Relaxed structures: Mg2PtSi

Films of Mg2PtSi with (10-10) faces were cut to different thicknesses. Each has the bulk's composition, and bare surfaces. Indices refer to the conventional cell of the ordered crystal (P63/mmc). The in-plane lattice was held at the bulk's, and all atoms relaxed.

The (10-10) surface of Mg2PtSi (P63/mmc), 3.7 Å film, relaxed in PBEsol (VASP):
8
Lattice="4.272 0 0 0 8.474 0 0 0 15.4662" pbc="T T F"
Mg 0 0.429 6.367
Mg 0 3.808 6.367
Si 2.136 6.355 6.706
Pt 0 6.355 7.113
Pt 0 2.118 8.353
Si 2.136 2.118 8.76
Mg 0 4.666 9.099
Mg 0 8.045 9.099

The (10-10) surface of Mg2PtSi (P63/mmc), 7.4 Å film, relaxed in PBEsol (VASP):
16
Lattice="4.272 0 0 0 8.474 0 0 0 19.1656" pbc="T T F"
Mg 0 4.771 6.594
Mg 0 7.94 6.594
Pt 0 2.118 6.85
Si 2.136 6.355 7.573
Si 2.136 2.118 7.696
Pt 0 6.355 9.004
Mg 0 0.735 9.132
Mg 0 3.502 9.132
Mg 2.136 4.972 10.034
Mg 2.136 7.739 10.034
Pt 2.136 2.118 10.162
Si 0 6.355 11.469
Si 0 2.118 11.592
Pt 2.136 6.355 12.315
Mg 2.136 0.534 12.572
Mg 2.136 3.703 12.572

The (10-10) surface of Mg2PtSi (P63/mmc), 11.1 Å film, relaxed in PBEsol (VASP):
24
Lattice="4.272 0 0 0 8.474 0 0 0 22.865" pbc="T T F"
Mg 0 4.795 6.488
Mg 0 7.916 6.488
Pt 0 2.118 6.791
Si 2.136 2.118 7.66
Si 2.136 6.355 7.694
Mg 0 0.69 9.022
Mg 0 3.547 9.022
Pt 0 6.355 9.04
Pt 2.136 2.118 10.173
Mg 2.136 4.954 10.201
Mg 2.136 7.757 10.201
Si 0 2.118 11.425
Si 0 6.355 11.44
Mg 2.136 0.717 12.664
Mg 2.136 3.52 12.664
Pt 2.136 6.355 12.692
Pt 0 2.118 13.825
Mg 0 4.927 13.843
Mg 0 7.784 13.843
Si 2.136 2.118 15.171
Si 2.136 6.355 15.205
Pt 0 6.355 16.074
Mg 0 0.558 16.377
Mg 0 3.679 16.377
